Relaxed structures: Cu3SbSe4

In Cu3SbSe4, one Cu atom in 12 (site 1 of 2) was replaced by Zn or Pd. All runs used one cell of 32 atoms, in which the atoms and the lattice relaxed.

Cu3SbSe4 (I-42m), relaxed in PBE (CP2K):
{"group": "I-42m", "cell": {"a": 5.767, "c": 11.509}, "sites": [["Cu", "2b", 0, 0, 0.5], ["Cu", "4d", 0, 0.5, 0.25], ["Sb", "2a", 0, 0, 0], ["Se", "8i", 0.2316, 0.2316, 0.3655]]}

Zn substituting for Cu (site 1 of 2) in Cu3SbSe4 (I-42m), 1 in 12, relaxed in PBEsol (VASP):
{"group": "I-4", "cell": {"a": 7.995, "c": 22.484}, "sites": [["Cu", "2b", 0, 0, 0.5], ["Cu", "2c", 0, 0.5, 0.25], ["Cu", "2d", 0, 0.5, 0.75], ["Cu", "4e", 0, 0, 0.2508], ["Cu", "4f", 0, 0.5, 0.0026], ["Cu", "8g", 0.2483, 0.7494, 0.3737], ["Sb", "8g", 0.2452, 0.2524, 0.3739], ["Se", "8g", 0.0183, 0.2508, 0.6925], ["Se", "8g", 0.0199, 0.7428, 0.9407], ["Se", "8g", 0.0215, 0.2496, 0.1937], ["Se", "8g", 0.0219, 0.7517, 0.4423], ["Zn", "2a", 0, 0, 0]]}

Pd substituting for Cu (site 1 of 2) in Cu3SbSe4 (I-42m), 1 in 12, relaxed in PBEsol (VASP):
{"group": "I-4", "cell": {"a": 7.971, "c": 22.511}, "sites": [["Cu", "2b", 0, 0, 0.5], ["Cu", "2c", 0, 0.5, 0.25], ["Cu", "2d", 0, 0.5, 0.75], ["Cu", "4e", 0, 0, 0.2478], ["Cu", "4f", 0, 0.5, 0.5006], ["Cu", "8g", 0.2441, 0.752, 0.3736], ["Pd", "2a", 0, 0, 0], ["Sb", "8g", 0.246, 0.748, 0.6251], ["Se", "8g", 0.0169, 0.2515, 0.1917], ["Se", "8g", 0.0178, 0.7501, 0.4426], ["Se", "8g", 0.0203, 0.2476, 0.6943], ["Se", "8g", 0.0266, 0.745, 0.9408]]}

Pd substituting for Cu (site 1 of 2) in Cu3SbSe4 (I-42m), 1 in 12, relaxed in PBE (CP2K):
{"group": "I-4", "cell": {"a": 8.166, "c": 23.11}, "sites": [["Cu", "2b", 0, 0, 0.5], ["Cu", "2c", 0, 0.5, 0.25], ["Cu", "2d", 0, 0.5, 0.75], ["Cu", "4e", 0, 0, 0.2493], ["Cu", "4f", 0, 0.5, 0.5003], ["Cu", "8g", 0.244, 0.7506, 0.3747], ["Pd", "2a", 0, 0, 0], ["Sb", "8g", 0.247, 0.7481, 0.6257], ["Se", "8g", 0.0151, 0.7502, 0.4423], ["Se", "8g", 0.0171, 0.2505, 0.1918], ["Se", "8g", 0.0205, 0.2487, 0.6933], ["Se", "8g", 0.024, 0.7454, 0.9409]]}
